Relaxed structures: Mg3Zr

One point defect at a time was put into Mg3Zr: Mg vacancy (next to 12 Mg); Zr vacancy; Kr interstitial. The perfect cell has 48 atoms. Its lattice was held, and the atoms relaxed.

Mg3Zr (P4/mmm), relaxed in r2SCAN (our DFT code):
{"group": "P4/mmm", "cell": {"a": 3.183, "c": 8.769}, "sites": [["Mg", "1a", 0, 0, 0], ["Mg", "2h", 0.5, 0.5, 0.2477], ["Zr", "1b", 0, 0, 0.5]]}

Mg3Zr (P4/mmm), relaxed in PBEsol (our DFT code):
{"group": "P4/mmm", "cell": {"a": 3.151, "c": 8.776}, "sites": [["Mg", "1a", 0, 0, 0], ["Mg", "2h", 0.5, 0.5, 0.2504], ["Zr", "1b", 0, 0, 0.5]]}

Mg3Zr (P4/mmm), relaxed in SOGGA (VASP):
{"group": "P4/mmm", "cell": {"a": 3.149, "c": 8.766}, "sites": [["Mg", "1a", 0, 0, 0], ["Mg", "2h", 0.5, 0.5, 0.25], ["Zr", "1b", 0, 0, 0.5]]}

A neutral Mg vacancy (next to 12 Mg) in Mg3Zr (P4/mmm), 48-atom cell, relaxed in r2SCAN (our DFT code):
{"group": "Fmmm", "cell": {"a": 12.733, "b": 17.537, "c": 19.099}, "sites": [["Mg", "4b", 0, 0, 0.5], ["Mg", "8g", 0.2495, 0, 0], ["Mg", "8i", 0, 0, 0.1665], ["Mg", "8i", 0, 0, 0.3335], ["Mg", "16n", 0.249, 0, 0.1664], ["Mg", "32p", 0.1231, 0.1233, 0.082], ["Mg", "32p", 0.1251, 0.124, 0.2498], ["Mg", "32p", 0.1258, 0.1234, 0.4164], ["Zr", "8e", 0.25, 0.25, 0], ["Zr", "8h", 0, 0.2468, 0.5], ["Zr", "16j", 0.25, 0.25, 0.1668], ["Zr", "16m", 0, 0.2498, 0.1661]]}

A neutral Mg vacancy (next to 12 Mg) in Mg3Zr (P4/mmm), 48-atom cell, relaxed in PBEsol (our DFT code):
{"group": "Fmmm", "cell": {"a": 12.605, "b": 17.551, "c": 18.908}, "sites": [["Mg", "4b", 0, 0, 0.5], ["Mg", "8g", 0.2474, 0, 0], ["Mg", "8i", 0, 0, 0.165], ["Mg", "8i", 0, 0, 0.3332], ["Mg", "16n", 0.249, 0, 0.1664], ["Mg", "32p", 0.123, 0.1249, 0.082], ["Mg", "32p", 0.125, 0.1253, 0.2496], ["Mg", "32p", 0.1259, 0.1246, 0.4164], ["Zr", "8e", 0.25, 0.25, 0], ["Zr", "8h", 0, 0.2468, 0.5], ["Zr", "16j", 0.25, 0.25, 0.1668], ["Zr", "16m", 0, 0.25, 0.3339]]}

A neutral Mg vacancy (next to 12 Mg) in Mg3Zr (P4/mmm), 48-atom cell, relaxed in SOGGA (VASP):
{"group": "Fmmm", "cell": {"a": 12.595, "b": 17.533, "c": 18.893}, "sites": [["Mg", "4b", 0, 0, 0.5], ["Mg", "8g", 0.2472, 0, 0], ["Mg", "8i", 0, 0, 0.1649], ["Mg", "8i", 0, 0, 0.3331], ["Mg", "16n", 0.2491, 0, 0.1665], ["Mg", "32p", 0.1229, 0.1247, 0.0819], ["Mg", "32p", 0.125, 0.1251, 0.2495], ["Mg", "32p", 0.1259, 0.1243, 0.4164], ["Zr", "8e", 0.25, 0.25, 0], ["Zr", "8h", 0, 0.2467, 0.5], ["Zr", "16j", 0.25, 0.25, 0.1668], ["Zr", "16m", 0, 0.2499, 0.3338]]}

A neutral Zr vacancy in Mg3Zr (P4/mmm), 48-atom cell, relaxed in r2SCAN (our DFT code):
{"group": "Fmmm", "cell": {"a": 12.733, "b": 17.537, "c": 19.099}, "sites": [["Mg", "8e", 0.25, 0.25, 0], ["Mg", "8h", 0, 0.2486, 0], ["Mg", "16j", 0.25, 0.25, 0.1665], ["Mg", "16m", 0, 0.2488, 0.3345], ["Mg", "32p", 0.1242, 0.1236, 0.4175], ["Mg", "32p", 0.1246, 0.1267, 0.2498], ["Mg", "32p", 0.1256, 0.1262, 0.0835], ["Zr", "4a", 0, 0, 0], ["Zr", "8g", 0.2454, 0, 0], ["Zr", "8i", 0, 0, 0.1672], ["Zr", "8i", 0, 0, 0.33], ["Zr", "16n", 0.2498, 0, 0.3332]]}

A neutral Zr vacancy in Mg3Zr (P4/mmm), 48-atom cell, relaxed in PBEsol (our DFT code):
{"group": "Fmmm", "cell": {"a": 12.605, "b": 17.551, "c": 18.908}, "sites": [["Mg", "8e", 0.25, 0.25, 0], ["Mg", "8h", 0, 0.2499, 0.5], ["Mg", "16j", 0.25, 0.25, 0.1662], ["Mg", "16m", 0, 0.2482, 0.3347], ["Mg", "32p", 0.1237, 0.1206, 0.4179], ["Mg", "32p", 0.1247, 0.1256, 0.2496], ["Mg", "32p", 0.1255, 0.1254, 0.0834], ["Zr", "4a", 0, 0, 0], ["Zr", "8g", 0.2429, 0, 0], ["Zr", "8i", 0, 0, 0.1664], ["Zr", "8i", 0, 0, 0.3281], ["Zr", "16n", 0.2496, 0, 0.167]]}

A neutral Zr vacancy in Mg3Zr (P4/mmm), 48-atom cell, relaxed in SOGGA (VASP):
{"group": "Fmmm", "cell": {"a": 12.595, "b": 17.533, "c": 18.893}, "sites": [["Mg", "8e", 0.25, 0.25, 0], ["Mg", "8h", 0, 0.2496, 0], ["Mg", "16j", 0.25, 0.25, 0.1662], ["Mg", "16m", 0, 0.2483, 0.3346], ["Mg", "32p", 0.1236, 0.121, 0.4179], ["Mg", "32p", 0.1246, 0.1258, 0.2496], ["Mg", "32p", 0.1255, 0.1255, 0.0834], ["Zr", "4a", 0, 0, 0], ["Zr", "8g", 0.2437, 0, 0], ["Zr", "8i", 0, 0, 0.1665], ["Zr", "8i", 0, 0, 0.3285], ["Zr", "16n", 0.2495, 0, 0.167]]}

A neutral Kr interstitial in Mg3Zr (P4/mmm), 48-atom cell, relaxed in r2SCAN (our DFT code):
{"group": "Fmm2", "cell": {"a": 12.733, "b": 19.099, "c": 17.537}, "sites": [["Kr", "4a", 0, 0, 0.8524], ["Mg", "4a", 0, 0, 0.1624], ["Mg", "4a", 0, 0, 0.4157], ["Mg", "4a", 0, 0, 0.6629], ["Mg", "4a", 0, 0, 0.9931], ["Mg", "8c", 0, 0.1648, 0.4158], ["Mg", "8c", 0, 0.1674, 0.6654], ["Mg", "8c", 0, 0.1684, 0.9189], ["Mg", "8c", 0, 0.1689, 0.1636], ["Mg", "8d", 0.2464, 0, 0.419], ["Mg", "8d", 0.2493, 0, 0.6637], ["Mg", "16e", 0.1211, 0.0831, 0.5421], ["Mg", "16e", 0.1247, 0.2463, 0.5387], ["Mg", "16e", 0.1403, 0.0945, 0.0478], ["Mg", "16e", 0.2486, 0.1706, 0.6644], ["Mg", "16e", 0.2495, 0.1659, 0.4155], ["Zr", "16e", 0.1233, 0.0832, 0.2878], ["Zr", "16e", 0.1252, 0.2485, 0.2913], ["Zr", "16e", 0.1345, 0.0895, 0.7837]]}

A neutral Kr interstitial in Mg3Zr (P4/mmm), 48-atom cell, relaxed in PBEsol (our DFT code):
{"group": "Fmm2", "cell": {"a": 12.605, "b": 18.908, "c": 17.551}, "sites": [["Kr", "4a", 0, 0, 0.8524], ["Mg", "4a", 0, 0, 0.1632], ["Mg", "4a", 0, 0, 0.4142], ["Mg", "4a", 0, 0, 0.6651], ["Mg", "4a", 0, 0, 0.9939], ["Mg", "8c", 0, 0.1648, 0.4144], ["Mg", "8c", 0, 0.1675, 0.6665], ["Mg", "8c", 0, 0.1677, 0.9173], ["Mg", "8c", 0, 0.1688, 0.1646], ["Mg", "8d", 0.2475, 0, 0.4171], ["Mg", "8d", 0.2491, 0, 0.6651], ["Mg", "16e", 0.1207, 0.0826, 0.5419], ["Mg", "16e", 0.1245, 0.2459, 0.5386], ["Mg", "16e", 0.1413, 0.0951, 0.0476], ["Mg", "16e", 0.2487, 0.1704, 0.6657], ["Mg", "16e", 0.2492, 0.1661, 0.4142], ["Zr", "16e", 0.1231, 0.083, 0.2879], ["Zr", "16e", 0.1251, 0.2484, 0.2913], ["Zr", "16e", 0.1345, 0.0896, 0.7844]]}

A neutral Kr interstitial in Mg3Zr (P4/mmm), 48-atom cell, relaxed in SOGGA (VASP):
{"group": "Fmm2", "cell": {"a": 12.595, "b": 18.893, "c": 17.533}, "sites": [["Kr", "4a", 0, 0, 0.8507], ["Mg", "4a", 0, 0, 0.1626], ["Mg", "4a", 0, 0, 0.4145], ["Mg", "4a", 0, 0, 0.6648], ["Mg", "4a", 0, 0, 0.9916], ["Mg", "8c", 0, 0.1648, 0.4148], ["Mg", "8c", 0, 0.1674, 0.9173], ["Mg", "8c", 0, 0.1676, 0.6664], ["Mg", "8c", 0, 0.1687, 0.1645], ["Mg", "8d", 0.2482, 0, 0.4173], ["Mg", "8d", 0.249, 0, 0.665], ["Mg", "16e", 0.1209, 0.0827, 0.5419], ["Mg", "16e", 0.1245, 0.2462, 0.5386], ["Mg", "16e", 0.1406, 0.0946, 0.0479], ["Mg", "16e", 0.2486, 0.1705, 0.6655], ["Mg", "16e", 0.2493, 0.166, 0.4146], ["Zr", "16e", 0.123, 0.083, 0.288], ["Zr", "16e", 0.1252, 0.2482, 0.2914], ["Zr", "16e", 0.1346, 0.0897, 0.7844]]}
